Relaxed structures: FeSb2S4

Biaxial strain was applied to FeSb2S4 in the (001) plane. Positive strain is tensile. The atoms and the rest of the lattice relaxed, so that the only stress is the imposed one.

FeSb2S4 (Pnma), relaxed in r2SCAN (VASP):
{"group": "Pnma", "cell": {"a": 11.295, "b": 3.644, "c": 13.853}, "sites": [["Fe", "4c", 0.1701, 0.75, 0.8427], ["S", "4c", 0.0597, 0.25, 0.9037], ["S", "4c", 0.0886, 0.75, 0.6943], ["S", "4c", 0.2152, 0.75, 0.2823], ["S", "4c", 0.2321, 0.25, 0.4878], ["Sb", "4c", 0.0345, 0.75, 0.3816], ["Sb", "4c", 0.1476, 0.25, 0.0731]]}

FeSb2S4 (Pnma), relaxed in PBEsol (VASP):
{"group": "Pnma", "cell": {"a": 10.995, "b": 3.594, "c": 13.387}, "sites": [["Fe", "4c", 0.1659, 0.75, 0.8408], ["S", "4c", 0.0594, 0.25, 0.9027], ["S", "4c", 0.0953, 0.75, 0.6884], ["S", "4c", 0.219, 0.75, 0.2838], ["S", "4c", 0.2325, 0.25, 0.4851], ["Sb", "4c", 0.0342, 0.75, 0.3944], ["Sb", "4c", 0.1493, 0.25, 0.0849]]}

FeSb2S4 (Pnma), -2.4% biaxial strain in the (001) plane, relaxed in r2SCAN (VASP):
{"group": "Pnma", "cell": {"a": 11.023, "b": 3.556, "c": 14.144}, "sites": [["Fe", "4c", 0.1726, 0.75, 0.8438], ["S", "4c", 0.06, 0.25, 0.9052], ["S", "4c", 0.0955, 0.75, 0.6964], ["S", "4c", 0.2103, 0.75, 0.2838], ["S", "4c", 0.2275, 0.25, 0.4861], ["Sb", "4c", 0.0282, 0.75, 0.3825], ["Sb", "4c", 0.1495, 0.25, 0.0732]]}

FeSb2S4 (Pnma), -2.4% biaxial strain in the (001) plane, relaxed in PBEsol (VASP):
{"group": "Pnma", "cell": {"a": 10.73, "b": 3.508, "c": 13.715}, "sites": [["Fe", "4c", 0.1689, 0.75, 0.8422], ["S", "4c", 0.0602, 0.25, 0.9042], ["S", "4c", 0.101, 0.75, 0.6918], ["S", "4c", 0.2128, 0.75, 0.2849], ["S", "4c", 0.2277, 0.25, 0.4839], ["Sb", "4c", 0.028, 0.75, 0.3948], ["Sb", "4c", 0.1511, 0.25, 0.0854]]}

FeSb2S4 (Pnma), -1.2% biaxial strain in the (001) plane, relaxed in r2SCAN (VASP):
{"group": "Pnma", "cell": {"a": 11.158, "b": 3.6, "c": 13.995}, "sites": [["Fe", "4c", 0.1715, 0.75, 0.8433], ["S", "4c", 0.06, 0.25, 0.9044], ["S", "4c", 0.0924, 0.75, 0.6954], ["S", "4c", 0.2126, 0.75, 0.2831], ["S", "4c", 0.2297, 0.25, 0.487], ["Sb", "4c", 0.0311, 0.75, 0.3822], ["Sb", "4c", 0.1486, 0.25, 0.0732]]}

FeSb2S4 (Pnma), -1.2% biaxial strain in the (001) plane, relaxed in PBEsol (VASP):
{"group": "Pnma", "cell": {"a": 10.862, "b": 3.551, "c": 13.55}, "sites": [["Fe", "4c", 0.1672, 0.75, 0.8415], ["S", "4c", 0.0596, 0.25, 0.9036], ["S", "4c", 0.0982, 0.75, 0.69], ["S", "4c", 0.2162, 0.75, 0.2844], ["S", "4c", 0.2303, 0.25, 0.4844], ["Sb", "4c", 0.0313, 0.75, 0.3946], ["Sb", "4c", 0.1501, 0.25, 0.085]]}

FeSb2S4 (Pnma), +1.2% biaxial strain in the (001) plane, relaxed in r2SCAN (VASP):
{"group": "Pnma", "cell": {"a": 11.429, "b": 3.687, "c": 13.693}, "sites": [["Fe", "4c", 0.1682, 0.75, 0.8417], ["S", "4c", 0.0592, 0.25, 0.9028], ["S", "4c", 0.084, 0.75, 0.693], ["S", "4c", 0.2181, 0.75, 0.2811], ["S", "4c", 0.2349, 0.25, 0.4883], ["Sb", "4c", 0.0388, 0.75, 0.3814], ["Sb", "4c", 0.1463, 0.25, 0.0731]]}

FeSb2S4 (Pnma), +1.2% biaxial strain in the (001) plane, relaxed in PBEsol (VASP):
{"group": "Pnma", "cell": {"a": 11.126, "b": 3.637, "c": 13.23}, "sites": [["Fe", "4c", 0.1645, 0.75, 0.84], ["S", "4c", 0.0591, 0.25, 0.9018], ["S", "4c", 0.0918, 0.75, 0.6868], ["S", "4c", 0.2219, 0.75, 0.2829], ["S", "4c", 0.2348, 0.25, 0.4858], ["Sb", "4c", 0.0376, 0.75, 0.3942], ["Sb", "4c", 0.1483, 0.25, 0.0848]]}

FeSb2S4 (Pnma), +2.4% biaxial strain in the (001) plane, relaxed in r2SCAN (VASP):
{"group": "Pnma", "cell": {"a": 11.565, "b": 3.731, "c": 13.559}, "sites": [["Fe", "4c", 0.1662, 0.75, 0.8408], ["S", "4c", 0.0586, 0.25, 0.902], ["S", "4c", 0.0792, 0.75, 0.6919], ["S", "4c", 0.2212, 0.75, 0.2798], ["S", "4c", 0.2375, 0.25, 0.4887], ["Sb", "4c", 0.043, 0.75, 0.3808], ["Sb", "4c", 0.1452, 0.25, 0.0729]]}

FeSb2S4 (Pnma), +2.4% biaxial strain in the (001) plane, relaxed in PBEsol (VASP):
{"group": "Pnma", "cell": {"a": 11.258, "b": 3.68, "c": 13.067}, "sites": [["Fe", "4c", 0.1627, 0.75, 0.839], ["S", "4c", 0.0587, 0.25, 0.9008], ["S", "4c", 0.0874, 0.75, 0.6854], ["S", "4c", 0.2252, 0.75, 0.2817], ["S", "4c", 0.2373, 0.25, 0.4866], ["Sb", "4c", 0.0416, 0.75, 0.3939], ["Sb", "4c", 0.1469, 0.25, 0.0849]]}

FeSb2S4 (Pnma), +2.4% biaxial strain in the (001) plane, other dimensions held, relaxed in r2SCAN (VASP):
{"group": "Pnma", "cell": {"a": 11.565, "b": 3.731, "c": 13.852}, "sites": [["Fe", "4c", 0.1671, 0.75, 0.8419], ["S", "4c", 0.059, 0.25, 0.9026], ["S", "4c", 0.0805, 0.75, 0.6952], ["S", "4c", 0.2208, 0.75, 0.281], ["S", "4c", 0.2364, 0.25, 0.4873], ["Sb", "4c", 0.041, 0.75, 0.3774], ["Sb", "4c", 0.1466, 0.25, 0.0696]]}

FeSb2S4 (Pnma), +2.4% biaxial strain in the (001) plane, other dimensions held, relaxed in PBEsol (VASP):
{"group": "Pnma", "cell": {"a": 11.258, "b": 3.68, "c": 13.388}, "sites": [["Fe", "4c", 0.1648, 0.75, 0.8401], ["S", "4c", 0.06, 0.25, 0.901], ["S", "4c", 0.0912, 0.75, 0.6888], ["S", "4c", 0.2227, 0.75, 0.2836], ["S", "4c", 0.2358, 0.25, 0.4852], ["Sb", "4c", 0.0372, 0.75, 0.3906], ["Sb", "4c", 0.1484, 0.25, 0.0807]]}
